Relaxed structures from a DFT study of N on Se's site in ZnSe (F-43m)

They can include metastable forms and reference structures, such as a clean host or a free molecule. Learned potentials proposed many of the starting structures, and made any amorphous part.

A periodic cell (NSe26Zn27, charge -1), relaxed in r2SCAN:
54
Lattice="-8.4998 0 8.4998 0 8.4998 8.4998 -8.4998 8.4998 0" pbc="T T T"
Zn -8.508 5.702 2.842
Zn -11.3 8.496 2.84
Se -4.249 4.249 4.248
Se -7.058 7.134 4.199
Se -9.863 9.941 4.197
Zn -8.508 8.498 5.635
Zn -8.504 2.847 5.705
Zn -11.331 5.668 5.666
Zn -5.688 5.675 5.665
Zn -14.155 8.496 5.696
Zn -11.331 11.32 5.664
Se -7.043 4.193 7.14
Se -9.908 7.077 7.087
Se -4.249 7.086 7.083
Se -12.796 9.943 7.133
Se -7.08 9.915 7.071
Se -9.914 12.75 7.085
Zn -11.293 2.845 8.494
Zn -8.502 5.632 8.494
Zn -14.154 5.702 8.488
Zn -11.359 8.497 8.488
Zn -5.67 8.511 8.504
Zn -8.493 11.335 8.501
Zn -11.333 14.177 8.522
Zn -16.723 8.781 8.771
Zn -14.438 11.063 8.772
Se -12.796 7.134 9.94
Se -7.08 7.07 9.916
N -15.58 9.923 9.916
Se -9.924 9.916 9.915
Se -4.236 9.915 9.917
Se -12.802 12.692 9.882
Se -7.081 12.76 9.916
Se -9.863 15.633 9.892
Se -9.855 4.191 9.953
Zn -14.439 8.778 11.057
Zn -16.722 11.062 11.056
Zn -11.33 5.674 11.309
Zn -8.491 8.513 11.325
Zn -11.366 11.348 11.339
Zn -5.67 11.334 11.327
Zn -14.157 14.135 11.337
Se -9.912 7.087 12.748
Se -12.802 9.885 12.692
Se -15.613 12.693 12.691
Se -9.911 12.741 12.749
Se -12.749 15.578 12.747
Se -7.08 9.916 12.762
Zn -14.157 11.347 14.129
Zn -11.332 8.533 14.165
Zn -16.976 14.174 14.163
Se -9.856 9.882 15.639
Se -12.747 12.74 15.585
Se -15.605 15.632 15.633

A periodic cell (NSe26Zn27, charge +1), relaxed in r2SCAN:
54
Lattice="-8.4998 0 8.4998 0 8.4998 8.4998 -8.4998 8.4998 0" pbc="T T T"
Zn -11.316 8.487 2.881
Zn -3.058 5.901 3.13
Zn -8.179 11.011 3.056
Zn -5.401 8.239 3.172
Se -4.205 4.152 4.235
Se -7.136 7.062 4.266
Se -9.898 9.865 4.358
Zn -5.593 5.658 5.603
Zn -2.827 8.433 5.611
Zn -11.34 5.685 5.662
Zn -14.175 8.523 5.728
Zn -8.508 8.47 5.794
Zn -11.343 11.296 5.804
Zn -5.641 11.349 5.792
Zn -8.457 14.187 5.806
Se -7.062 4.247 6.876
Se -4.241 7.071 7.058
Se -7.061 9.89 7.148
Se -9.921 12.755 7.147
Se -9.938 7.028 7.166
Se -12.9 9.981 7.231
Zn -8.376 5.597 8.389
Zn -2.855 5.693 8.539
Zn -5.637 8.47 8.538
Zn -11.348 8.574 8.481
Zn -8.499 11.324 8.524
Zn -5.74 14.179 8.476
Zn -8.514 0.473 8.662
Zn -6.155 2.842 8.668
N -7.833 2.154 9.585
Se -9.26 3.58 9.602
Se -7.071 7.019 9.907
Se -12.756 7.078 9.906
Se -9.927 9.915 9.928
Se -4.189 9.899 9.906
Se -12.878 12.711 9.858
Se -7.086 12.75 9.92
Se -9.888 15.705 9.871
Zn -11.379 11.387 11.246
Zn -8.547 14.208 11.243
Zn -8.461 8.502 11.266
Zn -5.666 11.297 11.262
Zn -14.149 14.145 11.374
Se -9.819 7.045 12.747
Se -7.055 9.888 12.7
Se -9.971 12.802 12.66
Se -12.733 9.975 12.775
Se -12.774 15.598 12.789
Se -15.541 12.734 12.856
Zn -8.524 11.36 13.987
Se -9.915 9.896 15.373
Se -12.695 12.772 15.66
Se -15.637 15.737 15.724
Zn -11.271 11.208 16.88

A periodic cell (NSe26Zn27, atomic moments summing to 0.7 μB), relaxed in r2SCAN:
54
Lattice="-8.4998 0 8.4998 0 8.4998 8.4998 -8.4998 8.4998 0" pbc="T T T"
Zn -5.664 2.825 2.847
Zn -11.31 8.5 2.844
Zn -2.786 5.626 2.864
Zn -5.383 8.223 3.132
Se -9.864 9.942 4.201
Se -4.242 4.233 4.272
Se -7.106 7.045 4.292
Zn -8.521 2.867 5.658
Zn -5.649 5.626 5.726
Zn -14.167 8.5 5.704
Zn -8.525 8.543 5.676
Zn -2.789 8.494 5.723
Zn -11.325 11.307 5.689
Zn -5.715 11.368 5.669
Zn -8.476 14.163 5.687
Se -7.1 4.226 7.118
Se -9.933 7.097 7.082
Se -4.243 7.079 7.108
Se -7.078 9.911 7.1
Se -9.914 12.743 7.1
Se -12.816 9.946 7.151
Zn -11.345 2.867 8.496
Zn -8.522 5.678 8.498
Zn -11.34 8.546 8.487
Zn -5.665 8.505 8.527
Zn -8.5 11.335 8.511
Zn -11.329 14.163 8.536
Zn -5.717 14.182 8.483
Zn -16.835 8.801 8.676
Zn -14.464 11.144 8.691
N -15.868 10.188 9.643
Se -9.885 4.218 9.923
Se -12.72 7.045 9.909
Se -7.086 7.072 9.924
Se -9.913 9.911 9.932
Se -4.239 9.92 9.925
Se -12.825 12.693 9.878
Se -7.08 12.743 9.93
Se -9.869 15.649 9.886
Zn -16.812 11.137 11.067
Zn -8.484 8.504 11.345
Zn -11.347 11.368 11.291
Zn -14.17 14.136 11.341
Zn -8.528 14.182 11.291
Se -15.629 12.694 12.693
Se -9.938 12.769 12.733
Se -12.77 15.591 12.743
Se -9.901 7.079 12.771
Se -12.716 9.947 12.796
Se -7.086 9.919 12.772
Zn -11.356 14.194 14.155
Se -9.901 9.948 15.611
Se -12.772 12.768 15.579
Se -15.625 15.65 15.645

A periodic cell (NSe26Zn27, atomic moments summing to 0.7 μB), relaxed in r2SCAN:
54
Lattice="-8.4998 0 8.4998 0 8.4998 8.4998 -8.4998 8.4998 0" pbc="T T T"
Zn -8.52 5.686 2.849
Zn -2.892 5.715 2.855
Zn -0.337 3.15 3.168
Se -7.061 7.118 4.201
Se -4.271 4.239 4.26
Se -9.961 9.877 4.295
Zn -8.508 2.832 5.71
Zn -2.896 2.847 5.727
Zn -5.698 5.669 5.677
Zn -0.026 5.713 5.719
Zn -8.467 8.462 5.674
Zn -2.848 8.512 5.676
Zn -5.642 11.278 5.671
Se -7.051 4.176 7.145
Se -9.913 7.054 7.082
Se -4.255 7.065 7.091
Se -12.786 9.896 7.117
Se -7.096 9.905 7.095
Se -9.927 12.742 7.106
Zn -8.461 5.663 8.476
Zn -11.336 8.485 8.49
Zn -5.667 8.499 8.498
Zn -8.51 11.332 8.524
Zn -2.834 11.279 8.472
Zn -11.349 14.167 8.533
Zn -5.664 14.152 8.495
Zn -16.742 8.656 8.676
Zn -14.358 11.058 8.688
N -15.312 9.614 9.644
Se -9.958 4.267 9.893
Se -12.777 7.093 9.908
Se -7.089 7.082 9.92
Se -9.936 9.902 9.923
Se -4.261 9.908 9.926
Se -12.816 12.674 9.888
Se -7.093 12.747 9.926
Se -9.868 15.62 9.894
Zn -14.344 8.659 11.073
Zn -5.65 5.666 11.294
Zn -8.507 8.517 11.338
Zn -2.843 8.465 11.297
Zn -11.375 11.334 11.341
Zn -5.694 11.33 11.34
Se -12.808 9.859 12.693
Se -12.746 15.554 12.746
Se -9.926 7.084 12.758
Se -7.087 9.901 12.771
Se -9.913 12.714 12.751
Se -15.56 12.761 12.793
Zn -11.329 14.139 14.161
Zn -14.161 16.98 14.168
Se -9.858 9.856 15.641
Se -12.749 12.716 15.585
Se -15.578 15.588 15.614

A periodic cell (NSe63Zn64, charge -1), relaxed in r2SCAN:
128
Lattice="-11.333 0 11.333 0 11.333 11.333 -11.333 11.333 0" pbc="T T T"
Zn -8.506 5.678 2.827
Zn -11.337 8.54 2.837
Zn -14.125 11.329 2.838
Se -4.243 4.243 4.247
Se -7.087 7.087 4.246
Se -9.893 9.982 4.183
Se -12.683 12.772 4.183
Zn -8.522 8.54 5.626
Zn -11.339 11.329 5.625
Zn -14.126 14.146 5.627
Zn -8.506 2.827 5.678
Zn -11.334 5.67 5.672
Zn -5.669 5.665 5.663
Zn -14.164 8.5 5.665
Zn -16.995 11.331 5.671
Se -7.085 4.243 7.089
Se -9.903 7.079 7.084
Se -4.25 7.082 7.083
Se -12.745 9.916 7.079
Se -7.088 9.917 7.077
Se -9.916 12.746 7.066
Se -15.582 12.757 7.083
Se -12.746 15.577 7.077
Zn -11.335 2.836 8.543
Zn -8.518 5.627 8.54
Zn -14.164 5.662 8.503
Zn -17 8.5 8.502
Zn -11.334 8.493 8.496
Zn -5.67 8.504 8.502
Zn -19.827 11.329 8.541
Zn -14.17 11.331 8.495
Zn -8.506 11.339 8.489
Zn -17.039 14.146 8.539
Zn -11.326 14.16 8.488
Zn -14.163 16.998 8.502
Se -12.745 7.073 9.921
Se -7.086 7.075 9.921
Se -15.586 9.916 9.921
Se -9.914 9.912 9.916
Se -4.243 9.917 9.921
Se -12.75 12.749 9.915
Se -7.083 12.745 9.917
Se -15.588 15.576 9.92
Se -9.918 15.581 9.916
Se -12.745 18.42 9.921
Se -9.887 4.179 9.986
Se -18.482 12.772 9.983
Zn -14.123 2.836 11.331
Zn -11.336 5.621 11.33
Zn -16.994 5.67 11.332
Zn -19.829 8.541 11.328
Zn -14.169 8.493 11.332
Zn -8.507 8.489 11.34
Zn -17.04 11.329 11.327
Zn -11.335 11.33 11.33
Zn -5.657 11.339 11.34
Zn -14.177 14.16 11.34
Zn -8.498 14.17 11.331
Zn -11.327 17.01 11.339
Zn -17.039 16.959 11.352
Zn -14.126 19.874 11.354
Zn -22.389 11.612 11.609
Zn -20.112 13.887 11.612
Se -9.916 7.063 12.75
Se -7.082 9.911 12.749
N -21.249 12.746 12.749
Se -15.599 12.746 12.749
Se -18.484 15.512 12.721
Se -12.75 15.581 12.748
Se -15.583 18.413 12.737
Se -9.916 18.429 12.749
Se -12.682 21.314 12.727
Se -12.68 4.178 12.779
Se -15.582 7.08 12.762
Se -12.749 9.912 12.752
Se -18.482 9.982 12.772
Se -9.916 12.747 12.75
Se -4.233 12.746 12.751
Se -7.082 15.581 12.752
Zn -20.11 11.61 13.888
Zn -22.386 13.886 13.886
Zn -14.126 5.626 14.147
Zn -17.04 8.54 14.144
Zn -11.325 8.488 14.159
Zn -14.176 11.339 14.159
Zn -8.497 11.33 14.169
Zn -17.042 14.17 14.169
Zn -11.335 14.17 14.168
Zn -5.656 14.16 14.16
Zn -19.829 16.955 14.169
Zn -14.171 17.004 14.168
Zn -16.995 19.827 14.168
Se -18.484 12.721 15.514
Se -21.276 15.513 15.514
Se -12.745 7.074 15.579
Se -15.589 9.917 15.578
Se -9.917 9.911 15.584
Se -12.749 12.745 15.583
Se -7.082 12.748 15.584
Se -15.587 15.575 15.579
Se -9.914 15.581 15.584
Se -18.419 18.407 15.579
Se -12.745 18.418 15.58
Se -15.577 21.249 15.58
Zn -14.163 8.504 16.996
Zn -11.326 11.339 17.009
Zn -17.04 11.354 16.959
Zn -19.83 14.17 16.956
Zn -14.17 14.166 17.004
Zn -22.646 16.959 16.959
Zn -17.002 16.995 16.997
Zn -19.831 19.827 17.004
Se -12.744 9.918 18.423
Se -15.582 12.734 18.417
Se -9.915 12.746 18.433
Se -18.42 15.574 18.411
Se -12.745 15.575 18.422
Se -21.261 18.413 18.416
Se -15.582 18.41 18.417
Se -18.419 21.249 18.422
Zn -16.995 14.166 19.829
Zn -19.831 17.003 19.828
Zn -14.126 11.353 19.873
Zn -22.644 19.873 19.873
Se -12.68 12.72 21.319
Se -15.577 15.574 21.255
Se -18.419 18.418 21.254
Se -21.272 21.315 21.316

A periodic cell (NSe63Zn64, atomic moments summing to 0.7 μB), relaxed in r2SCAN:
128
Lattice="-11.333 0 11.333 0 11.333 11.333 -11.333 11.333 0" pbc="T T T"
Zn -2.867 5.699 2.836
Zn -11.342 8.528 2.841
Zn -5.702 8.531 2.838
Zn -0.275 3.108 3.108
Se -9.886 9.974 4.181
Se -4.261 4.255 4.258
Se -7.096 7.09 4.252
Se -12.771 12.714 4.272
Zn -8.518 8.535 5.64
Zn -5.706 11.345 5.64
Zn -2.868 2.833 5.699
Zn -11.331 5.667 5.672
Zn -5.687 5.678 5.681
Zn -0.002 5.699 5.699
Zn -2.848 8.519 5.68
Zn -11.287 11.3 5.671
Zn -8.468 14.114 5.67
Se -7.097 4.247 7.094
Se -9.906 7.077 7.082
Se -4.261 7.089 7.093
Se -12.741 9.908 7.076
Se -7.089 9.916 7.08
Se -15.607 12.742 7.106
Se -9.913 12.741 7.095
Se -12.759 15.588 7.093
Zn -11.341 2.837 8.535
Zn -5.703 2.836 8.536
Zn -8.516 5.638 8.538
Zn -2.849 5.679 8.519
Zn -11.324 8.489 8.491
Zn -5.676 8.507 8.508
Zn -0.005 8.532 8.535
Zn -14.157 11.328 8.496
Zn -8.495 11.323 8.508
Zn -2.808 11.344 8.538
Zn -11.335 14.166 8.507
Zn -5.659 14.152 8.492
Zn -8.496 16.989 8.496
Se -12.74 7.071 9.91
Se -7.087 7.075 9.92
Se -15.574 9.904 9.908
Se -9.92 9.911 9.916
Se -4.247 9.915 9.922
Se -18.447 12.74 9.946
Se -12.752 12.747 9.92
Se -7.082 12.745 9.916
Se -15.593 15.58 9.929
Se -9.917 15.583 9.92
Se -12.752 18.423 9.929
Se -9.882 4.174 9.98
Zn -11.287 5.667 11.301
Zn -19.822 8.497 11.322
Zn -14.156 8.494 11.328
Zn -8.492 8.506 11.325
Zn -17.001 11.32 11.321
Zn -11.331 11.332 11.333
Zn -5.675 11.322 11.327
Zn -2.837 14.115 11.3
Zn -14.175 14.162 11.344
Zn -8.499 14.162 11.332
Zn -17.038 16.97 11.35
Zn -11.332 17.006 11.344
Zn -5.664 16.988 11.33
Zn -14.14 19.868 11.35
Zn -22.394 11.51 11.519
Zn -20.024 13.89 11.522
N -20.984 12.474 12.482
Se -12.774 4.268 12.715
Se -15.605 7.102 12.745
Se -9.911 7.091 12.743
Se -18.443 9.939 12.742
Se -4.26 12.74 12.745
Se -18.481 15.507 12.717
Se -15.582 18.41 12.739
Se -12.681 21.308 12.719
Se -12.752 9.915 12.75
Se -7.083 9.911 12.753
Se -15.599 12.75 12.754
Se -9.917 12.748 12.75
Se -12.752 15.58 12.752
Se -7.086 15.58 12.752
Se -9.922 18.427 12.755
Zn -20.018 11.509 13.892
Zn -8.47 5.668 14.12
Zn -2.837 11.301 14.12
Zn -11.332 8.506 14.166
Zn -14.175 11.341 14.163
Zn -8.5 11.333 14.163
Zn -17.034 14.171 14.174
Zn -11.336 14.167 14.169
Zn -5.673 14.164 14.168
Zn -14.172 17.001 14.164
Zn -8.511 17.006 14.165
Zn -16.992 19.823 14.157
Se -18.48 12.708 15.509
Se -12.758 7.093 15.591
Se -15.595 9.925 15.583
Se -9.916 9.917 15.586
Se -12.75 12.746 15.584
Se -7.087 12.747 15.586
Se -21.214 15.598 15.608
Se -15.585 15.571 15.577
Se -9.918 15.58 15.585
Se -18.41 18.404 15.574
Se -12.744 18.411 15.578
Se -15.575 21.24 15.574
Zn -8.496 8.495 16.99
Zn -11.33 11.342 17.008
Zn -5.664 11.327 16.989
Zn -14.171 14.159 17.004
Zn -8.511 14.162 17.008
Zn -16.993 16.989 16.992
Zn -14.159 19.824 16.992
Se -12.75 9.925 18.428
Se -15.581 12.733 18.414
Se -9.921 12.75 18.433
Se -18.411 15.569 18.41
Se -12.743 15.57 18.419
Se -21.246 18.436 18.439
Se -15.572 18.402 18.407
Se -18.407 21.237 18.407
Zn -14.158 16.987 19.826
Zn -16.99 19.821 19.823
Zn -19.823 22.652 19.834
Se -15.577 15.569 21.245
Se -18.407 18.403 21.241
Se -12.678 12.707 21.313
Se -21.242 21.272 21.279

A periodic cell (NSe26Zn27, net moment 1 μB), relaxed in HSE06:
54
Lattice="-8.4998 0 8.4998 0 8.4998 8.4998 -8.4998 8.4998 0" pbc="T T T"
Zn -2.899 5.719 2.841
Zn -8.52 5.684 2.852
Zn -0.31 3.129 3.141
Se -7.062 7.12 4.2
Se -4.264 4.247 4.262
Se -9.958 9.885 4.293
Zn -8.512 2.831 5.707
Zn -2.904 2.835 5.732
Zn -5.701 5.667 5.68
Zn -0.014 5.718 5.732
Zn -8.465 8.47 5.671
Zn -2.843 8.514 5.674
Zn -5.652 11.28 5.665
Se -7.054 4.173 7.149
Se -9.903 7.053 7.074
Se -4.259 7.074 7.091
Se -12.791 9.886 7.127
Se -7.093 9.905 7.098
Se -9.932 12.743 7.099
Zn -8.463 5.657 8.481
Zn -11.326 8.478 8.489
Zn -5.675 8.492 8.507
Zn -8.511 11.333 8.519
Zn -2.833 11.279 8.482
Zn -5.657 14.139 8.488
Zn -11.351 14.168 8.532
Zn -16.746 8.663 8.683
Zn -14.362 11.06 8.695
N -15.319 9.621 9.651
Se -9.958 4.271 9.898
Se -12.791 7.099 9.896
Se -7.096 7.075 9.931
Se -9.934 9.908 9.922
Se -4.265 9.905 9.927
Se -12.814 12.673 9.888
Se -7.093 12.746 9.928
Se -9.868 15.62 9.899
Zn -14.35 8.665 11.078
Zn -5.652 5.656 11.295
Zn -8.511 8.514 11.34
Zn -2.841 8.472 11.299
Zn -11.375 11.332 11.345
Zn -5.688 11.331 11.344
Se -12.811 9.862 12.697
Se -12.742 15.551 12.736
Se -9.924 7.072 12.757
Se -7.089 9.904 12.766
Se -9.917 12.72 12.75
Se -15.569 12.771 12.794
Zn -11.327 14.141 14.157
Zn -14.155 16.978 14.157
Se -9.861 9.861 15.645
Se -12.739 12.708 15.572
Se -15.563 15.598 15.621

A periodic cell (NSe26Zn27, charge -1), relaxed in HSE06:
54
Lattice="-8.4998 0 8.4998 0 8.4998 8.4998 -8.4998 8.4998 0" pbc="T T T"
Zn -8.508 5.702 2.842
Zn -11.3 8.496 2.84
Se -4.249 4.249 4.248
Se -7.058 7.134 4.199
Se -9.863 9.941 4.197
Zn -8.508 8.498 5.635
Zn -8.504 2.847 5.705
Zn -11.331 5.668 5.666
Zn -5.688 5.675 5.665
Zn -14.155 8.496 5.696
Zn -11.331 11.32 5.664
Se -7.043 4.193 7.14
Se -9.908 7.077 7.087
Se -4.249 7.086 7.083
Se -12.796 9.943 7.133
Se -7.08 9.915 7.071
Se -9.914 12.75 7.085
Zn -11.293 2.845 8.494
Zn -8.502 5.632 8.494
Zn -14.154 5.702 8.488
Zn -11.359 8.497 8.488
Zn -5.67 8.511 8.504
Zn -8.493 11.335 8.501
Zn -11.333 14.177 8.522
Zn -16.723 8.781 8.771
Zn -14.438 11.063 8.772
Se -12.796 7.134 9.94
Se -7.08 7.07 9.916
N -15.58 9.923 9.916
Se -9.924 9.916 9.915
Se -4.236 9.915 9.917
Se -12.802 12.692 9.882
Se -7.081 12.76 9.916
Se -9.863 15.633 9.892
Se -9.855 4.191 9.953
Zn -14.439 8.778 11.057
Zn -16.722 11.062 11.056
Zn -11.33 5.674 11.309
Zn -8.491 8.513 11.325
Zn -11.366 11.348 11.339
Zn -5.67 11.334 11.327
Zn -14.157 14.135 11.337
Se -9.912 7.087 12.748
Se -12.802 9.885 12.692
Se -15.613 12.693 12.691
Se -9.911 12.741 12.749
Se -12.749 15.578 12.747
Se -7.08 9.916 12.762
Zn -14.157 11.347 14.129
Zn -11.332 8.533 14.165
Zn -16.976 14.174 14.163
Se -9.856 9.882 15.639
Se -12.747 12.74 15.585
Se -15.605 15.632 15.633

A periodic cell (NSe26Zn27, net moment 1 μB), relaxed in HSE06:
54
Lattice="-8.4998 0 8.4998 0 8.4998 8.4998 -8.4998 8.4998 0" pbc="T T T"
Zn -8.51 5.699 2.837
Zn -11.304 8.502 2.838
Se -4.25 4.243 4.245
Se -7.062 7.124 4.197
Se -9.867 9.936 4.196
Zn -8.51 8.503 5.633
Zn -8.508 2.846 5.7
Zn -11.332 5.673 5.663
Zn -5.69 5.674 5.663
Zn -14.156 8.501 5.691
Zn -11.334 11.321 5.661
Se -7.049 4.184 7.139
Se -9.911 7.073 7.084
Se -4.253 7.078 7.081
Se -12.799 9.936 7.129
Se -7.082 9.911 7.067
Se -9.915 12.743 7.079
Zn -11.296 2.847 8.488
Zn -8.504 5.637 8.492
Zn -14.157 5.699 8.485
Zn -11.363 8.503 8.486
Zn -5.673 8.513 8.5
Zn -8.497 11.336 8.497
Zn -11.341 14.169 8.516
Zn -16.735 8.769 8.762
Zn -14.452 11.062 8.773
Se -9.857 4.184 9.947
Se -12.799 7.125 9.934
Se -7.082 7.065 9.913
N -15.586 9.908 9.911
Se -9.926 9.909 9.912
Se -4.239 9.909 9.912
Se -12.811 12.681 9.88
Se -7.082 12.75 9.912
Se -9.871 15.621 9.889
Zn -14.449 8.776 11.047
Zn -16.724 11.064 11.045
Zn -11.332 5.675 11.307
Zn -8.495 8.512 11.323
Zn -11.372 11.346 11.336
Zn -5.669 11.337 11.326
Zn -14.161 14.137 11.332
Se -9.913 7.077 12.743
Se -12.808 9.874 12.686
Se -15.614 12.682 12.683
Se -9.917 12.733 12.746
Se -12.752 15.571 12.742
Se -7.082 9.909 12.757
Zn -14.157 11.347 14.121
Zn -11.338 8.527 14.157
Zn -16.977 14.17 14.155
Se -9.865 9.873 15.631
Se -12.749 12.733 15.578
Se -15.606 15.621 15.624

A periodic cell (NSe26Zn27, charge +1), relaxed in HSE06:
54
Lattice="-8.4998 0 8.4998 0 8.4998 8.4998 -8.4998 8.4998 0" pbc="T T T"
Zn -11.317 8.485 2.88
Zn -3.032 5.873 3.103
Zn -5.409 8.248 3.143
Zn -8.18 11.011 3.072
Se -4.199 4.153 4.228
Se -7.128 7.076 4.257
Se -9.905 9.865 4.361
Zn -5.598 5.653 5.602
Zn -11.34 5.682 5.661
Zn -14.179 8.522 5.731
Zn -8.513 8.465 5.795
Zn -11.349 11.297 5.809
Zn -5.636 11.356 5.792
Zn -8.456 14.192 5.808
Se -7.062 4.244 6.881
Se -4.242 7.072 7.048
Se -7.058 9.889 7.142
Se -9.92 12.757 7.148
Se -9.947 7.027 7.171
Se -12.903 9.979 7.233
Zn -8.377 5.601 8.391
Zn -2.859 5.693 8.538
Zn -5.637 8.469 8.538
Zn -11.351 8.577 8.481
Zn -8.498 11.324 8.525
Zn -5.742 14.183 8.478
Zn -8.512 0.478 8.672
Zn -6.155 2.84 8.675
N -7.83 2.156 9.603
Se -9.247 3.57 9.6
Se -7.073 7.017 9.908
Se -12.746 7.069 9.909
Se -9.929 9.914 9.93
Se -4.188 9.9 9.907
Se -12.883 12.711 9.861
Se -7.087 12.755 9.923
Se -9.885 15.704 9.867
Zn -11.383 11.386 11.246
Zn -8.545 14.213 11.245
Zn -8.46 8.502 11.267
Zn -5.666 11.299 11.263
Zn -14.147 14.151 11.378
Se -9.821 7.036 12.736
Se -7.054 9.889 12.7
Se -9.972 12.803 12.655
Se -12.748 9.967 12.763
Se -12.771 15.602 12.794
Se -15.541 12.737 12.855
Zn -8.527 11.363 13.987
Zn -11.322 8.437 14.106
Se -9.912 9.894 15.379
Se -12.694 12.777 15.668
Se -15.644 15.739 15.734
Zn -11.272 11.209 16.884

A periodic cell (NSe26Zn27, charge +1), relaxed in DD-RSH-CAM:
54
Lattice="-8.4998 0 8.4998 0 8.4998 8.4998 -8.4998 8.4998 0" pbc="T T T"
Zn -11.317 8.483 2.879
Zn -3.004 5.846 3.069
Zn -5.421 8.26 3.119
Zn -8.17 11.002 3.086
Se -4.189 4.147 4.22
Se -7.134 7.085 4.251
Se -9.912 9.866 4.364
Zn -5.595 5.651 5.592
Zn -11.34 5.682 5.662
Zn -14.18 8.522 5.737
Zn -8.52 8.462 5.799
Zn -11.355 11.294 5.815
Zn -5.633 11.362 5.797
Zn -8.453 14.197 5.814
Se -7.059 4.243 6.88
Se -4.242 7.073 7.046
Se -7.057 9.889 7.141
Se -9.922 12.759 7.147
Se -9.953 7.024 7.18
Se -12.917 9.989 7.245
Zn -8.383 5.593 8.398
Zn -2.86 5.692 8.542
Zn -5.636 8.467 8.542
Zn -11.355 8.58 8.479
Zn -8.498 11.324 8.525
Zn -5.746 14.186 8.475
Zn -8.511 0.482 8.677
Zn -6.159 2.838 8.68
N -7.824 2.15 9.619
Se -9.234 3.556 9.613
Se -7.075 7.014 9.908
Se -12.742 7.067 9.9
Se -9.93 9.913 9.931
Se -4.184 9.902 9.907
Se -12.889 12.708 9.852
Se -7.086 12.756 9.923
Se -9.882 15.71 9.858
Zn -11.386 11.387 11.241
Zn -8.546 14.215 11.241
Zn -8.459 8.501 11.268
Zn -5.665 11.297 11.263
Zn -14.146 14.15 11.377
Se -9.814 7.028 12.729
Se -7.051 9.886 12.701
Se -9.976 12.806 12.65
Se -12.756 9.973 12.757
Se -12.774 15.605 12.796
Se -15.541 12.745 12.858
Zn -8.528 11.363 13.985
Zn -11.32 8.435 14.096
Se -9.911 9.892 15.378
Se -12.691 12.784 15.677
Se -15.653 15.753 15.747
Zn -11.264 11.214 16.892

A periodic cell (NSe26Zn27, net moment 1 μB), relaxed in DD-RSH-CAM:
54
Lattice="-8.4998 0 8.4998 0 8.4998 8.4998 -8.4998 8.4998 0" pbc="T T T"
Zn -2.9 5.72 2.835
Zn -8.52 5.685 2.852
Zn -0.297 3.115 3.128
Se -7.057 7.122 4.198
Se -4.261 4.247 4.261
Se -9.956 9.88 4.291
Zn -8.512 2.83 5.708
Zn -2.905 2.829 5.734
Zn -5.701 5.666 5.679
Zn -8.464 8.467 5.671
Zn -2.842 8.513 5.673
Zn -5.65 11.277 5.665
Zn -8.508 14.218 5.733
Se -7.049 4.172 7.15
Se -9.903 7.053 7.073
Se -4.258 7.074 7.09
Se -12.799 9.89 7.134
Se -7.094 9.907 7.098
Se -9.932 12.743 7.095
Zn -8.461 5.656 8.479
Zn -11.328 8.478 8.489
Zn -5.675 8.492 8.507
Zn -8.512 11.333 8.52
Zn -2.832 11.276 8.48
Zn -5.657 14.14 8.488
Zn -11.35 14.166 8.532
Zn -16.753 8.667 8.689
Zn -14.368 11.067 8.7
N -15.327 9.629 9.659
Se -9.956 4.269 9.893
Se -12.798 7.107 9.9
Se -7.097 7.076 9.932
Se -9.936 9.909 9.922
Se -4.265 9.907 9.928
Se -12.815 12.673 9.883
Se -7.094 12.749 9.928
Se -9.867 15.622 9.893
Zn -14.356 8.67 11.085
Zn -5.65 5.655 11.294
Zn -8.512 8.514 11.342
Zn -2.841 8.469 11.298
Zn -11.377 11.331 11.345
Zn -5.689 11.332 11.345
Se -12.811 9.858 12.695
Se -9.915 12.719 12.749
Se -12.741 15.551 12.735
Se -9.923 7.069 12.756
Se -7.09 9.905 12.768
Se -15.564 12.769 12.791
Zn -11.326 14.14 14.157
Zn -14.155 16.977 14.16
Se -9.859 9.857 15.645
Se -12.739 12.708 15.572
Se -15.567 15.606 15.628

A periodic cell (NSe26Zn27, charge -1), relaxed in DD-RSH-CAM:
54
Lattice="-8.4998 0 8.4998 0 8.4998 8.4998 -8.4998 8.4998 0" pbc="T T T"
Zn -8.508 5.702 2.842
Zn -11.3 8.496 2.84
Se -4.249 4.249 4.248
Se -7.058 7.134 4.199
Se -9.863 9.941 4.197
Zn -8.508 8.498 5.635
Zn -8.504 2.847 5.705
Zn -11.331 5.668 5.666
Zn -5.688 5.675 5.665
Zn -14.155 8.496 5.696
Zn -11.331 11.32 5.664
Se -7.043 4.193 7.14
Se -9.908 7.077 7.087
Se -4.249 7.086 7.083
Se -12.796 9.943 7.133
Se -7.08 9.915 7.071
Se -9.914 12.75 7.085
Zn -11.293 2.845 8.494
Zn -8.502 5.632 8.494
Zn -14.154 5.702 8.488
Zn -11.359 8.497 8.488
Zn -5.67 8.511 8.504
Zn -8.493 11.335 8.501
Zn -11.333 14.177 8.522
Zn -16.723 8.781 8.771
Zn -14.438 11.063 8.772
Se -12.796 7.134 9.94
Se -7.08 7.07 9.916
N -15.58 9.923 9.916
Se -9.924 9.916 9.915
Se -4.236 9.915 9.917
Se -12.802 12.692 9.882
Se -7.081 12.76 9.916
Se -9.863 15.633 9.892
Se -9.855 4.191 9.953
Zn -14.439 8.778 11.057
Zn -16.722 11.062 11.056
Zn -11.33 5.674 11.309
Zn -8.491 8.513 11.325
Zn -11.366 11.348 11.339
Zn -5.67 11.334 11.327
Zn -14.157 14.135 11.337
Se -9.912 7.087 12.748
Se -12.802 9.885 12.692
Se -15.613 12.693 12.691
Se -9.911 12.741 12.749
Se -12.749 15.578 12.747
Se -7.08 9.916 12.762
Zn -14.157 11.347 14.129
Zn -11.332 8.533 14.165
Zn -16.976 14.174 14.163
Se -9.856 9.882 15.639
Se -12.747 12.74 15.585
Se -15.605 15.632 15.633
